Relaxed structures: Nb2WMoSe8

One point defect at a time was put into Nb2WMoSe8: Se vacancy (next to 2 Mo and 1 Nb); Nb vacancy (site 1 of 2); He interstitial. The perfect cell has 24 atoms. Its lattice was held, and the atoms relaxed.

A neutral Se vacancy (next to 2 Mo and 1 Nb) in Nb2WMoSe8 (Pmm2), 24-atom cell, relaxed in r2SCAN+D3(BJ) (VASP):
23
Lattice="-6.7575 0 0 3.3787 0 5.8566 0 12.8763 0" pbc="T T T"
Nb -1.689 6.462 0.808
Se -5.068 1.622 1.012
Se -1.689 1.62 1.014
Nb -5.068 6.427 0.954
Se -5.068 11.249 1.015
Se -1.689 11.254 1.015
W -3.38 0.001 2.027
W 0.001 0.001 2.027
Se -3.345 4.81 1.981
Se -0.034 4.81 1.981
Se -3.392 8.085 1.979
Se 0.013 8.085 1.979
Se -3.378 1.694 3.901
Se -0.001 1.694 3.901
Mo -3.5 6.458 3.946
Mo 0.121 6.458 3.946
Se -3.379 11.176 3.9
Se 0 11.176 3.9
Nb -1.689 -0.001 4.837
Nb 1.689 0.001 4.835
Se 1.689 4.697 4.848
Se -1.689 4.832 4.795
Se -1.689 8.061 4.823

A neutral Se vacancy (next to 2 Mo and 1 Nb) in Nb2WMoSe8 (Pmm2), 24-atom cell, relaxed in rev-vdW-DF2 (VASP):
23
Lattice="-6.7496 0 0 3.3748 0 5.8506 0 12.8726 0" pbc="T T T"
Nb -1.687 6.458 0.832
Se -5.062 1.65 1.011
Se -1.687 1.647 1.013
Nb -5.062 6.424 0.955
Se -5.062 11.224 1.015
Se -1.687 11.23 1.015
W -3.376 0.004 2.022
W 0.001 0.004 2.022
Se -3.339 4.783 1.973
Se -0.036 4.783 1.973
Se -3.386 8.103 1.972
Se 0.012 8.103 1.972
Se -3.374 1.717 3.901
Se 0 1.717 3.901
Mo -3.466 6.449 3.926
Mo 0.091 6.449 3.926
Se -3.374 11.155 3.899
Se -0.001 11.155 3.899
Nb -1.687 0.001 4.84
Nb 1.687 0.001 4.838
Se 1.687 4.699 4.837
Se -1.687 4.804 4.792
Se -1.687 8.077 4.82

A neutral Nb vacancy (site 1 of 2) in Nb2WMoSe8 (Pmm2), 24-atom cell, relaxed in r2SCAN+D3(BJ) (VASP):
23
Lattice="-6.7575 0 0 3.3787 0 5.8566 0 12.8763 0" pbc="T T T"
Se -5.107 1.626 1.023
Se -1.699 1.617 1.022
Se -5.111 11.235 1.023
Se -1.702 11.241 1.025
Nb -1.632 6.471 1.091
Se 0.301 5.041 1.774
Se -3.422 8.092 2.015
W -3.409 12.863 1.974
W -0.023 12.866 2.05
Se -0.184 8.314 2.116
Se -3.056 4.6 2.254
Mo -0.073 6.507 3.799
Se -3.419 1.619 3.913
Se -0.024 1.718 3.905
Mo -3.413 6.549 3.863
Se -0.034 11.141 3.908
Se -3.407 11.204 3.905
Se -1.781 4.67 4.354
Se 1.602 4.892 4.865
Se 1.609 8.115 4.896
Nb -1.662 12.866 4.865
Nb 1.598 12.858 4.859
Se -1.773 7.783 5.131

A neutral Nb vacancy (site 1 of 2) in Nb2WMoSe8 (Pmm2), 24-atom cell, relaxed in rev-vdW-DF2 (VASP):
23
Lattice="-6.7496 0 0 3.3748 0 5.8506 0 12.8726 0" pbc="T T T"
Se -1.712 1.637 1.017
Se -5.095 1.651 1.018
Se -5.098 11.201 1.017
Se -1.714 11.213 1.02
Nb -1.648 6.447 1.073
Se 0.309 5.037 1.767
Se -3.401 8.129 2.006
W -3.414 12.857 1.993
W -0.022 12.859 2.017
Se -0.192 8.317 2.118
Se -3.081 4.596 2.216
Mo -0.066 6.494 3.813
Se -3.42 1.658 3.912
Se -0.029 1.71 3.898
Mo -3.402 6.544 3.858
Se -0.039 11.139 3.902
Se -3.406 11.157 3.903
Se -1.748 4.67 4.414
Se 1.629 4.855 4.845
Se 1.613 8.124 4.89
Nb -1.7 12.86 4.869
Nb 1.628 12.851 4.856
Se -1.775 7.83 5.137

A neutral He interstitial in Nb2WMoSe8 (Pmm2), 24-atom cell, relaxed in r2SCAN+D3(BJ) (VASP):
25
Lattice="-6.7575 0 0 3.3787 0 5.8566 0 12.8763 0" pbc="T T T"
He 0 9.658 0.004
Se -5.096 1.69 0.995
Se -1.662 1.69 0.995
Nb -5.006 6.383 1.012
Nb -1.752 6.383 1.012
Se -5.057 11.329 1.019
Se -1.701 11.329 1.019
W -3.379 0.095 1.958
Se -3.379 4.663 1.966
Se 0 4.731 1.964
Se 0 8.002 2.01
Se -3.379 8.115 1.967
W 0 0.058 2.051
Mo -3.379 6.38 3.834
Se -3.379 11.301 3.849
Se -3.379 1.716 3.895
Se 0 1.796 3.888
Mo 0 6.343 3.919
Se 0 11.181 3.887
Nb -1.621 0.056 4.824
Nb 1.621 0.056 4.824
Se -1.676 7.99 4.836
Se 1.676 7.99 4.836
Se -1.718 4.743 4.861
Se 1.718 4.743 4.861

A neutral He interstitial in Nb2WMoSe8 (Pmm2), 24-atom cell, relaxed in rev-vdW-DF2 (VASP):
25
Lattice="-6.7496 0 0 3.3748 0 5.8506 0 12.8726 0" pbc="T T T"
He 0 9.654 0.006
Se -5.087 1.72 0.993
Se -1.663 1.72 0.993
Nb -5.013 6.376 1.001
Nb -1.736 6.376 1.001
Se -5.043 11.31 1.02
Se -1.706 11.31 1.02
W -3.375 0.106 1.966
W 0 0.063 2.038
Se -3.375 4.647 1.963
Se 0 4.697 1.956
Se 0 8.018 2.008
Se -3.375 8.118 1.964
Mo -3.375 6.374 3.841
Se -3.375 11.277 3.846
Se -3.375 1.75 3.898
Se 0 1.811 3.887
Mo 0 6.33 3.905
Se 0 11.17 3.885
Nb -1.633 0.06 4.828
Nb 1.633 0.06 4.828
Se -1.666 8.003 4.827
Se 1.666 8.003 4.827
Se -1.712 4.712 4.855
Se 1.712 4.712 4.855
